Relaxed structures: RhPdCuIn

One point defect at a time was put into RhPdCuIn: Rh-on-Cu antisite; Pd vacancy; In vacancy. The perfect cell has 32 atoms. Its lattice was held, and the atoms relaxed.

A neutral Rh-on-Cu antisite in RhPdCuIn (F-43m), 32-atom cell, relaxed in r2SCAN (our DFT code):
{"group": "F-43m", "cell": {"a": 12.398}, "sites": [["Cu", "4c", 0.25, 0.25, 0.25], ["Cu", "24f", 0, 0, 0.2504], ["In", "4a", 0, 0, 0], ["In", "4b", 0, 0, 0.5], ["In", "24g", 0.0016, 0.25, 0.75], ["Pd", "16e", 0.1228, 0.1228, 0.8772], ["Pd", "16e", 0.1254, 0.1254, 0.3746], ["Rh", "4d", 0.25, 0.25, 0.75], ["Rh", "16e", 0.1242, 0.1242, 0.6242], ["Rh", "16e", 0.1256, 0.1256, 0.1256]]}

A neutral Rh-on-Cu antisite in RhPdCuIn (F-43m), 32-atom cell, relaxed in PBEsol (Quantum ESPRESSO):
{"group": "F-43m", "cell": {"a": 12.319}, "sites": [["Cu", "4c", 0.25, 0.25, 0.25], ["Cu", "24f", 0, 0, 0.2503], ["In", "4a", 0, 0, 0], ["In", "4b", 0, 0, 0.5], ["In", "24g", 0.0017, 0.25, 0.75], ["Pd", "16e", 0.1229, 0.1229, 0.8771], ["Pd", "16e", 0.1254, 0.1254, 0.3746], ["Rh", "4d", 0.25, 0.25, 0.75], ["Rh", "16e", 0.1241, 0.1241, 0.6241], ["Rh", "16e", 0.1256, 0.1256, 0.1256]]}

A neutral Rh-on-Cu antisite in RhPdCuIn (F-43m), 32-atom cell, relaxed in LDA (our DFT code):
{"group": "F-43m", "cell": {"a": 12.211}, "sites": [["Cu", "4c", 0.25, 0.25, 0.25], ["Cu", "24f", 0, 0, 0.2503], ["In", "4a", 0, 0, 0], ["In", "4b", 0, 0, 0.5], ["In", "24g", 0.0016, 0.25, 0.75], ["Pd", "16e", 0.1229, 0.1229, 0.8771], ["Pd", "16e", 0.1254, 0.1254, 0.3746], ["Rh", "4d", 0.25, 0.25, 0.75], ["Rh", "16e", 0.124, 0.124, 0.624], ["Rh", "16e", 0.1256, 0.1256, 0.1256]]}

A neutral Pd vacancy in RhPdCuIn (F-43m), 32-atom cell, relaxed in r2SCAN (our DFT code):
{"group": "F-43m", "cell": {"a": 12.398}, "sites": [["Cu", "16e", 0.1241, 0.1241, 0.1241], ["Cu", "16e", 0.1268, 0.1268, 0.6268], ["In", "16e", 0.1241, 0.1241, 0.3759], ["In", "16e", 0.1322, 0.1322, 0.8678], ["Pd", "4c", 0.25, 0.25, 0.25], ["Pd", "24f", 0, 0, 0.2472], ["Rh", "4a", 0, 0, 0], ["Rh", "4b", 0, 0, 0.5], ["Rh", "24g", 0.0029, 0.25, 0.25]]}

A neutral Pd vacancy in RhPdCuIn (F-43m), 32-atom cell, relaxed in PBEsol (Quantum ESPRESSO):
{"group": "F-43m", "cell": {"a": 12.319}, "sites": [["Cu", "16e", 0.1241, 0.1241, 0.1241], ["Cu", "16e", 0.1269, 0.1269, 0.6269], ["In", "16e", 0.1239, 0.1239, 0.3761], ["In", "16e", 0.1328, 0.1328, 0.8672], ["Pd", "4c", 0.25, 0.25, 0.25], ["Pd", "24f", 0, 0, 0.247], ["Rh", "4a", 0, 0, 0], ["Rh", "4b", 0, 0, 0.5], ["Rh", "24g", 0.0034, 0.25, 0.25]]}

A neutral Pd vacancy in RhPdCuIn (F-43m), 32-atom cell, relaxed in LDA (our DFT code):
{"group": "F-43m", "cell": {"a": 12.211}, "sites": [["Cu", "16e", 0.1241, 0.1241, 0.1241], ["Cu", "16e", 0.1268, 0.1268, 0.6268], ["In", "16e", 0.1239, 0.1239, 0.3761], ["In", "16e", 0.1328, 0.1328, 0.8672], ["Pd", "4c", 0.25, 0.25, 0.25], ["Pd", "24f", 0, 0, 0.2468], ["Rh", "4a", 0, 0, 0], ["Rh", "4b", 0, 0, 0.5], ["Rh", "24g", 0.0034, 0.25, 0.25]]}

A neutral In vacancy in RhPdCuIn (F-43m), 32-atom cell, relaxed in r2SCAN (our DFT code):
{"group": "F-43m", "cell": {"a": 12.398}, "sites": [["Cu", "4c", 0.25, 0.25, 0.25], ["Cu", "4d", 0.25, 0.25, 0.75], ["Cu", "24f", 0, 0, 0.2492], ["In", "4b", 0, 0, 0.5], ["In", "24g", 0.0015, 0.25, 0.75], ["Pd", "16e", 0.1156, 0.1156, 0.8844], ["Pd", "16e", 0.1256, 0.1256, 0.3744], ["Rh", "16e", 0.121, 0.121, 0.121], ["Rh", "16e", 0.1251, 0.1251, 0.6251]]}

A neutral In vacancy in RhPdCuIn (F-43m), 32-atom cell, relaxed in PBEsol (Quantum ESPRESSO):
{"group": "F-43m", "cell": {"a": 12.319}, "sites": [["Cu", "4c", 0.25, 0.25, 0.25], ["Cu", "4d", 0.25, 0.25, 0.75], ["Cu", "24f", 0, 0, 0.2496], ["In", "4b", 0, 0, 0.5], ["In", "24g", 0.0015, 0.25, 0.75], ["Pd", "16e", 0.1154, 0.1154, 0.8846], ["Pd", "16e", 0.1256, 0.1256, 0.3744], ["Rh", "16e", 0.1205, 0.1205, 0.1205], ["Rh", "16e", 0.1251, 0.1251, 0.6251]]}

A neutral In vacancy in RhPdCuIn (F-43m), 32-atom cell, relaxed in LDA (our DFT code):
{"group": "F-43m", "cell": {"a": 12.211}, "sites": [["Cu", "4c", 0.25, 0.25, 0.25], ["Cu", "4d", 0.25, 0.25, 0.75], ["Cu", "24f", 0, 0, 0.2494], ["In", "4b", 0, 0, 0.5], ["In", "24g", 0.0015, 0.25, 0.75], ["Pd", "16e", 0.115, 0.115, 0.885], ["Pd", "16e", 0.1257, 0.1257, 0.3743], ["Rh", "16e", 0.1202, 0.1202, 0.1202], ["Rh", "16e", 0.1252, 0.1252, 0.6252]]}
